Mo4Ni2C (Fd-3m)

The starting structure is Materials Project mp-21536.

VASP relaxed the atoms and the lattice in PBE, with PBE PAW potentials (C, Ni_pv, Mo_pv), a 520 eV cutoff, Gaussian smearing of 0.1 eV and 4×4×4 k-points along the computed cell's own vectors. The spins are collinear and spin–orbit coupling is left out, so no moment has an orbital part. An atom's moment is the part within a sphere round it, so the atoms' moments needn't add up to the cell's.

Computing times, on virtual CPUs of a shared Intel Xeon server
Method | k-points | Work | Runs | Total CPU time
PBE (VASP) | 4×4×4 | 1 cell of 28 atoms, relaxed | 4 | 2.8 h
A total includes any relaxation, mostly from another method's geometry, and further runs for band edges, spin states, other properties or references, whose cells and meshes can differ.

The PBE formation energy is against the pure elements, each relaxed by the same method, and has no fitted corrections. In a test on known compounds, such values lay typically 0.05 eV per atom from measured enthalpies, and over 0.18 in one case of ten. It doesn't show whether the crystal is stable against other compounds.

The crystal is cubic, Fd-3m (No. 227, origin choice 1), with a = 11.279 Å. These and the sites are of the conventional cell, and the computed one has 28 atoms.

Element | Site | Position | Spin moment in PBE (μB)
C | 16c | 0.1250, 0.1250, 0.1250 | 0.00
Ni | 32e | 0.0829, 0.0829, 0.4171 | 0.00
Mo | 16d | 0.1250, 0.1250, 0.6250 | 0.00
Mo | 48f | 0, 0, 0.1898 | 0.00

Net spin moment of the 28-atom cell: PBE gives 0.00 μB
Formation energy: PBE gives −0.114 eV/atom
Volume: PBE gives 12.81 Å³ per atom

In PBE the state given has no atom with a moment of 0.1 μB or more, and no gap or one of under 0.1 eV. Its spins started with sizes of 1.5 μB on Ni. The crystal was first relaxed from a start with parallel spins, and two other patterns of signs were then tried at that geometry. Both ended with much the same moments as the first. An order that wasn't tried may lie lower. The relaxation kept the symmetry of the atoms and their starting spins. Any distortions of under 0.02 Å were then averaged out.